Triclinic CuFeCl3I from first principles

The starting structure is a calculated one from the Open Quantum Materials Database.

Our DFT code relaxed the cell in PBEsol, with our DFT code's soft PAW datasets, plane waves to 420 eV, Gaussian smearing of 0.1 eV. That geometry also served for the hybrid HSE06 (our DFT code). A copy was also relaxed with the machine-learned potential SevenNet-l3i5.

Computing times, on virtual CPUs of a shared AMD EPYC server
Method | k-points | One run
PBEsol (our DFT code) | 7×7×7 | 2.5 min on 2 CPUs
r2SCAN (VASP) | 7×7×7 | not given
r2SCANh (our DFT code) | 4×4×4 | 1.7 min on 4 CPUs
HSE06 (our DFT code) | 7×7×7 | 2 min on 12 CPUs
HSE06 (VASP) | 6×6×6 | not given
SevenNet-l3i5 | n/a | under 1 s on 1 CPU
One run is the wall time to compute the 6-atom cell from scratch, at fixed geometry with those k-points, plus any analysis of its bands, orbitals and charges, which differs between methods. HSE06 (VASP) takes its exact exchange from every second k-point along each axis.

Spin-orbit coupling is left out of the properties listed below, though the crystal holds I. The formation energy's elemental references include the I2 molecule. Bulk CuFeCl3I was computed with parallel spins. At its relaxed geometry under PBEsol, the lower of two antiparallel starts ends about 30 meV per magnetic atom lower, so the moment, gap and stability given are not the ground state's.

The crystal is triclinic (P1). Its primitive cell in extended XYZ format, in Å:
6
Lattice="5.5802 -0.0285 -0.0006 -0.007 5.8542 -0.0283 2.7558 2.5664 5.1306" pbc="T T T"
Cl 1.437 1.187 1.269
Cl 3.99 7.058 3.777
Cl 4.132 4.584 1.159
Fe 2.79 5.778 2.438
Cu 2.759 2.581 5.104
I 6.904 4.172 3.765

Band gap (eV): PBEsol gives 0.13, HSE06 gives 1.80
Formation energy (eV/atom): PBEsol gives −0.626, SevenNet-l3i5 gives −0.655
Spin moment per atom (μB): PBEsol gives 0.83, HSE06 gives 0.83
Volume per atom (Å³): PBEsol gives 28.00, SevenNet-l3i5 gives 31.71
Bulk modulus (GPa): SevenNet-l3i5 gives 7

The PBEsol gap is so narrow that the bands may be crossed or inverted. LMBJ in the program VASP has no result, as it failed a test of convergence. PBEsol+DMFT in the program w2dynamics has no result, as it moved more charge than its fixed density allows.

At 0 K, SevenNet-l3i5 finds no imaginary vibration in a supercell of 48 atoms.